Relaxed structures: Si

In pure Si, one Si atom in 54 was replaced by P, As or Sb. All runs used one cell of 54 atoms, in which the atoms and the lattice relaxed.

As substituting for Si in Si (Fd-3m), 1 in 54, relaxed in PBEsol (VASP):
{"group": "F-43m", "cell": {"a": 16.305}, "sites": [["As", "4a", 0, 0, 0], ["Si", "4c", 0.25, 0.25, 0.25], ["Si", "16e", 0.0833, 0.0833, 0.5833], ["Si", "16e", 0.0859, 0.0859, 0.9141], ["Si", "16e", 0.1665, 0.1665, 0.6665], ["Si", "16e", 0.1668, 0.1668, 0.3332], ["Si", "24f", 0, 0, 0.3336], ["Si", "24g", 0.0839, 0.25, 0.75], ["Si", "48h", 0.0011, 0.1672, 0.1672], ["Si", "48h", 0.0832, 0.0832, 0.2506]]}

Sb substituting for Si in Si (Fd-3m), 1 in 54, relaxed in PBEsol (VASP):
{"group": "F-43m", "cell": {"a": 16.352}, "sites": [["Sb", "4a", 0, 0, 0], ["Si", "4c", 0.25, 0.25, 0.25], ["Si", "16e", 0.0833, 0.0833, 0.5833], ["Si", "16e", 0.0903, 0.0903, 0.9097], ["Si", "16e", 0.1665, 0.1665, 0.6665], ["Si", "16e", 0.1668, 0.1668, 0.3332], ["Si", "24f", 0, 0, 0.3338], ["Si", "24g", 0.0838, 0.25, 0.75], ["Si", "48h", 0.0011, 0.1682, 0.1682], ["Si", "48h", 0.0831, 0.0831, 0.2507]]}
